Computed properties of Cr2MoN3 (P-3m1)

This crystal was built from Ti2MoN3 (P-3m1; itself made from TiN by substitution) by replacing Ti by Cr.

Structure relaxed by PBEsol in the program VASP. Relaxed separately: the machine-learned potential SevenNet-0.

Computing times, on virtual CPUs of a shared server
Method | k-points | One run
PBEsol (VASP) | 15×15×5 | 5 min on 1 CPU
SevenNet-0 | n/a | under 1 s on 1 CPU
One run is the wall time to compute the 6-atom cell from scratch, at fixed geometry with those k-points, plus any analysis of its bands, orbitals and charges, which differs between methods.

A machine-learned potential finds that this structure, once disturbed, distorts and gains at least 46 meV per atom. The density of states is a broadened average over interpolated bands, and can be 20% or more from the value at the Fermi level itself. The spins were started parallel, and another order may lie lower.

The crystal is trigonal (P-3m1). Its primitive cell in fractional coordinates:
a, b, c = 2.897, 2.897, 7.415 Å; α, β, γ = 90°, 90°, 120°
N 0 0 0.5
N 0.6667 0.3333 0.1835
N 0.3333 0.6667 0.8165
Cr 0.6667 0.3333 0.6592
Cr 0.3333 0.6667 0.3408
Mo 0 0 0

At 0 K, SevenNet-0 finds it unstable, with imaginary vibration at the zone centre (down to 38i cm⁻¹).

Property | Method and value
Formation energy (eV/atom) | PBEsol gives −0.451, SevenNet-0 gives −0.431
Spin moment per atom (μB) | PBEsol gives 0.81
Volume per atom (Å³) | PBEsol gives 8.98, SevenNet-0 gives 9.11
Bulk modulus (GPa) | SevenNet-0 gives 313
Density of states at E_F (states/eV per atom) | PBEsol gives 0.90

It has no band gap in PBEsol, and the states at the Fermi level are mainly Cr d.